BaRuPdO6 (P312)

BaRuPdO6 was derived from BaRuPtO6 (P312) by replacing Pt by Pd.

How was it computed?
The geometry is from r2SCAN (our DFT code, 500 eV cutoff) under symmetry constraints. Values from the hybrid HSE06 (our DFT code) and the machine-learned potential MACE-MPA-0 follow a separate relaxation.

Computing times, on virtual CPUs of a shared Intel Xeon server
Method | k-points | One run
r2SCAN (our DFT code) | 7×7×5 | 2.4 min on 1 CPU
r2SCAN+SOC (VASP) | 7×7×5 | not given
LAK (VASP) | 7×7×5 | not given
HISS (our DFT code) | 7×7×5 | 1.7 min on 8 CPUs
HSE06 (our DFT code) | 7×7×5 | 1.7 min on 8 CPUs
MACE-MPA-0 | n/a | under 1 s on 1 CPU
PBEsol+DMFT (w2dynamics) | 8×8×6 | not given
One run is the wall time to compute the 9-atom cell from scratch, at fixed geometry with those k-points, plus any analysis of its bands, orbitals and charges, which differs between methods. DMFT's k-points and times are for primitive cells, which can have fewer atoms, and one run covers its bands and all the iterations of its loop.

r2SCAN tends to overstate a metal's moments. HSE06 tends to make a metal's bands too wide and its moments too large, so a GGA is often nearer to measurement. Bulk BaRuPdO6 was computed with parallel spins. At its relaxed geometry under PBEsol, the lower of two antiparallel starts ends about 15 meV per magnetic atom higher, and no other order was tried.

What does the calculation predict?
Method | Formation energy (eV/atom) | Spin moment per atom (μB) | Volume per atom (Å³) | Bulk modulus (GPa)
r2SCAN | −1.335 | 0.22 | 14.91 | n/a
HSE06 | −1.097 | 0.22 | 14.73 | n/a
MACE-MPA-0 | n/a | n/a | 15.69 | 84

It has no band gap in r2SCAN, and the states at the Fermi level are mainly O p and Ru d. It has none in HISS or HSE06 either. Dynamical mean-field theory (PBEsol+DMFT in w2dynamics; U = 4.8 eV and J = 0.62 eV on Ru d; a static U of 8 eV on O p) describes the paramagnet at 600 K. Such results depend on U and J, and some true Mott insulators stay metals. The paramagnet is a bad metal, in which d electrons of Ru scatter too strongly to form quasiparticles, so it has no mass enhancement. It has unscreened d moments of up to 1.5 μB.

What is known of its stability?
At 0 K, r2SCAN finds it unstable, with imaginary vibration at the zone centre (down to 102i cm⁻¹), though PBEsol in our DFT code finds no imaginary vibration at the zone centre.

Where are the atoms?
The crystal is trigonal (P312). Its primitive cell in fractional coordinates:
a, b, c = 5.225, 5.225, 5.677 Å; α, β, γ = 90°, 90°, 120°
O 0.3879 0.0089 0.3104
O 0.9911 0.379 0.3104
O 0.621 0.6121 0.3104
O 0.9911 0.6121 0.6896
O 0.621 0.0089 0.6896
O 0.3879 0.379 0.6896
Ru 0.6667 0.3333 0.5
Ba 0 0 0
Pd 0.3333 0.6667 0.5